Crystal record: Bi4S5Se (C2/m)

The starting structure is a calculated one from the Alexandria database (agm003653980).

Method
r2SCAN: meta-GGA DFT (VASP), gave the structure
HSE06: hybrid DFT (VASP), at the r2SCAN geometry
PBEsol: plane-wave DFT (GPAW), relaxed for itself

Computing times, on virtual CPUs of a shared Intel Xeon server
Method | k-points | One run
r2SCAN (VASP) | 6×3×6 | not given
r2SCAN (GPAW) | 6×3×6 | 19 min on 8 CPUs
PBEsol (GPAW) | 6×3×6 | 4.4 min on 4 CPUs
SCAN (VASP) | 6×3×6 | not given
MS1 (VASP) | 6×3×6 | not given
HSE06 (VASP) | 3×2×3 | not given
HSE12s (VASP) | 3×2×3 | not given
One run is the wall time to compute the 10-atom cell from scratch, at fixed geometry with those k-points, plus any analysis of its bands, orbitals and charges, which differs between methods.

Spin-orbit coupling is left out of the properties listed below, though the crystal holds Bi. The formation energy's elemental references include the S8 molecule.

Properties
Property | Method and value
Band gap (eV) | r2SCAN gives 0.82, HSE06 gives 1.06, PBEsol gives 0.51
Formation energy (eV/atom) | r2SCAN gives −0.343, PBEsol gives −0.314
Volume per atom (Å³) | r2SCAN gives 29.25, PBEsol gives 28.12
Bulk modulus (GPa) | PBEsol gives 27
Shear modulus (GPa) | PBEsol gives 16
Debye temperature from elasticity (K) | PBEsol gives 175

In r2SCAN the gap is indirect; the valence edge is mainly S p.

Stability
At 0 K, PBEsol finds no imaginary vibration at the zone centre, though the machine-learned potential PET-OMat-S+D3(BJ) finds it unstable, with imaginary vibration in a supercell of 80 atoms (down to 32i cm⁻¹).

Structure
The crystal is monoclinic, C2/m (No. 12), with a = 17.788 Å, b = 4.083 Å, c = 8.276 Å, β = 103.3°. Its sites are S 2c (0, 0, 1/2), 4i (0.3336, 0, 0.137), 4i (0.6605, 0, 0.333); Se 2a (0, 0, 0); Bi 4i (0.1795, 0, 0.104), 4i (0.5132, 0, 0.275).